Relaxed structures: PtNi

A uniaxial stress strained PtNi along [001]. Positive strain is tensile. Indices refer to the conventional cell of the ordered crystal (Pmmn). On the cubic axes of the simpler crystal in which Ni and Pt aren't told apart, [001] is of the type <110>. The atoms and the rest of the lattice relaxed, so that the only stress is the imposed one.

PtNi (Pmmn), spin-polarized, relaxed in LDA (GPAW):
{"group": "Pmmn", "origin": 2, "cell": {"a": 2.648, "b": 3.636, "c": 5.223}, "sites": [["Ni", "2a", 0.25, 0.25, 0.8798], ["Pt", "2a", 0.25, 0.25, 0.3562]]}

PtNi (Pmmn), spin-polarized, relaxed in optPBE-vdW (VASP):
{"group": "Pmmn", "origin": 2, "cell": {"a": 2.725, "b": 3.755, "c": 5.352}, "sites": [["Ni", "2a", 0.25, 0.25, 0.8783], ["Pt", "2a", 0.25, 0.25, 0.3556]]}

PtNi (Pmmn), -2% uniaxial strain along [001], spin-polarized, relaxed in PBEsol (VASP):
{"group": "Pmmn", "origin": 2, "cell": {"a": 2.674, "b": 3.736, "c": 5.145}, "sites": [["Ni", "2a", 0.25, 0.25, 0.8759], ["Pt", "2a", 0.25, 0.25, 0.3579]]}

PtNi (Pmmn), -1% uniaxial strain along [001], spin-polarized, relaxed in PBEsol (VASP):
{"group": "Pmmn", "origin": 2, "cell": {"a": 2.673, "b": 3.713, "c": 5.198}, "sites": [["Ni", "2a", 0.25, 0.25, 0.8772], ["Pt", "2a", 0.25, 0.25, 0.3574]]}

PtNi (Pmmn), +1% uniaxial strain along [001], spin-polarized, relaxed in PBEsol (VASP):
{"group": "Pmmn", "origin": 2, "cell": {"a": 2.669, "b": 3.662, "c": 5.303}, "sites": [["Ni", "2a", 0.25, 0.25, 0.8801], ["Pt", "2a", 0.25, 0.25, 0.3562]]}

PtNi (Pmmn), +2% uniaxial strain along [001], spin-polarized, relaxed in PBEsol (VASP):
{"group": "Pmmn", "origin": 2, "cell": {"a": 2.667, "b": 3.636, "c": 5.355}, "sites": [["Ni", "2a", 0.25, 0.25, 0.8817], ["Pt", "2a", 0.25, 0.25, 0.3555]]}

PtNi (Pmmn), +2% uniaxial strain along [001], spin-polarized, relaxed in LDA (GPAW):
{"group": "Pmmn", "origin": 2, "cell": {"a": 2.644, "b": 3.581, "c": 5.327}, "sites": [["Ni", "2a", 0.25, 0.25, 0.8831], ["Pt", "2a", 0.25, 0.25, 0.3549]]}

PtNi (Pmmn), +2% uniaxial strain along [001], spin-polarized, relaxed in optPBE-vdW (VASP):
{"group": "Pmmn", "origin": 2, "cell": {"a": 2.72, "b": 3.703, "c": 5.459}, "sites": [["Ni", "2a", 0.25, 0.25, 0.8817], ["Pt", "2a", 0.25, 0.25, 0.3543]]}

PtNi (Pmmn), +2% uniaxial strain along [001], spin-polarized, relaxed in r2SCAN (VASP):
{"group": "Pmmn", "origin": 2, "cell": {"a": 2.69, "b": 3.66, "c": 5.393}, "sites": [["Ni", "2a", 0.25, 0.25, 0.8814], ["Pt", "2a", 0.25, 0.25, 0.3539]]}

PtNi (Pmmn), +2% uniaxial strain along [001], other dimensions held, spin-polarized, relaxed in PBEsol (VASP):
{"group": "Pmmn", "origin": 2, "cell": {"a": 2.671, "b": 3.688, "c": 5.355}, "sites": [["Ni", "2a", 0.25, 0.25, 0.8802], ["Pt", "2a", 0.25, 0.25, 0.356]]}
